Relaxed structures: In2PBr

In a sheet of In2PBr, every In atom was replaced by Al or Ga. Each began in the structure of In2PBr, and the atoms and the in-plane lattice relaxed within its symmetry.

A sheet of Al2PBr, relaxed in PBEsol (VASP):
8
Lattice="4.9531 0 0 0 3.5061 0 0 0 21.6443" pbc="T T F"
Br 0.976 0 6.45
Al 1.027 1.753 8.283
P 4.775 0 9.649
Al 3.129 1.753 9.745
Al 0.653 0 11.899
P 2.298 1.753 11.996
Al 3.503 0 13.362
Br 3.452 1.753 15.195

A sheet of Ga2PBr, unstable to distortion according to a learned potential, relaxed in PBEsol (VASP):
8
Lattice="4.8981 0 0 0 3.5928 0 0 0 21.3942" pbc="T T F"
Br 1.141 0 6.333
Ga 1.11 1.796 8.178
P 4.536 0 9.459
Ga 3.009 1.796 9.766
Ga 0.56 0 11.628
P 2.087 1.796 11.935
Ga 3.559 0 13.217
Br 3.59 1.796 15.061
